Relaxed structures: Au4GeBi2

One point defect at a time was put into Au4GeBi2: Bi vacancy (next to 6 Au and 1 Ge); Au-on-Bi antisite (next to 6 Au and 1 Ge); Ge interstitial. The perfect cell has 28 atoms. Its lattice was held, and the atoms relaxed.

A neutral Bi vacancy (next to 6 Au and 1 Ge) in Au4GeBi2 (P21/m), 28-atom cell, relaxed in PBEsol:
27
Lattice="5.1056 0 7.4737 -6.7098 6.1449 -0.0222 -6.7098 -6.1449 -0.0222" pbc="T T T"
Au -8.727 3.213 0.436
Au -2.017 -0.14 0.458
Au -8.856 -3.048 0.77
Au -8.856 -0.024 0.77
Ge -4.365 4.609 1.141
Bi -6.359 -4.453 1.477
Ge -4.614 -1.536 1.513
Bi -6.359 1.38 1.477
Au -6.779 4.609 1.897
Au -6.968 -1.536 2.274
Bi -2.989 -4.414 3.084
Au -2.606 -1.536 3.063
Bi -2.989 1.342 3.084
Au -2.819 4.609 3.263
Au -5.607 1.552 4.238
Au 1.103 1.521 4.26
Bi 1.264 -1.536 4.362
Au -1.407 -4.584 5.378
Au -1.407 1.511 5.378
Bi -2.086 -1.536 5.923
Bi -1.727 4.609 5.884
Ge -3.872 -4.523 6.158
Ge -3.872 1.45 6.158
Au -6.158 0.15 6.722
Au 0.552 2.922 6.744
Au 0.447 -3.04 6.89
Au 0.447 -0.032 6.89

A neutral Au-on-Bi antisite (next to 6 Au and 1 Ge) in Au4GeBi2 (P21/m), 28-atom cell, relaxed in PBEsol:
28
Lattice="5.1056 0 7.4737 -6.7098 6.1449 -0.0222 -6.7098 -6.1449 -0.0222" pbc="T T T"
Au -8.814 3.199 0.535
Au -2.104 -0.127 0.557
Au -8.713 -2.983 0.72
Au -8.713 -0.09 0.72
Ge -4.693 -1.536 1.285
Ge -4.5 4.609 1.261
Bi -6.315 -4.668 1.402
Bi -6.315 1.595 1.402
Au -6.953 4.609 2.062
Au -6.926 -1.536 2.414
Bi -2.952 -4.53 3.038
Bi -2.952 1.458 3.038
Au -2.866 -1.536 3.086
Au -2.836 4.609 3.229
Au -5.568 -4.449 4.194
Au -5.568 1.377 4.194
Bi 1.26 -1.536 4.417
Au -5.22 -1.536 4.568
Au -8.1 1.516 5.309
Au -1.39 1.557 5.331
Bi -2.128 -1.536 5.91
Bi -1.776 4.609 5.869
Ge -3.835 -4.552 6.178
Ge -3.835 1.48 6.178
Au -6.112 0.065 6.747
Au 0.464 -3.153 6.798
Au 0.464 0.08 6.798
Au 0.598 3.007 6.769

A neutral Ge interstitial in Au4GeBi2 (P21/m), 28-atom cell, relaxed in PBEsol:
29
Lattice="5.1056 0 7.4737 -6.7098 6.1449 -0.0222 -6.7098 -6.1449 -0.0222" pbc="T T T"
Au -8.872 -2.934 0.579
Au -8.784 3.233 0.611
Au -8.891 -0.053 0.716
Au -2.129 0.063 0.92
Bi -6.316 -4.428 1.167
Ge -4.368 -1.563 1.212
Ge -4.44 4.582 1.238
Bi -6.386 1.312 1.301
Au -6.828 -1.624 1.954
Au -6.755 4.016 2.3
Bi -2.989 -4.579 3.074
Bi -3.225 1.913 3.06
Au -2.746 -1.673 3.281
Au -9.2 -1.428 3.263
Ge -0.873 0.083 3.376
Au -5.614 -4.51 4.126
Au -5.793 1.596 4.136
Bi -5.378 -1.455 4.306
Bi -5.054 4.736 4.457
Au -1.498 -4.602 5.428
Au -1.517 1.622 5.39
Bi -1.932 -1.596 6.075
Bi -1.916 4.607 6.135
Ge -3.919 -4.663 6.191
Ge -3.955 1.508 6.191
Au 0.613 -3.066 6.601
Au -6.226 0.075 6.739
Au 0.53 3.021 6.666
Au 0.523 0.105 6.765
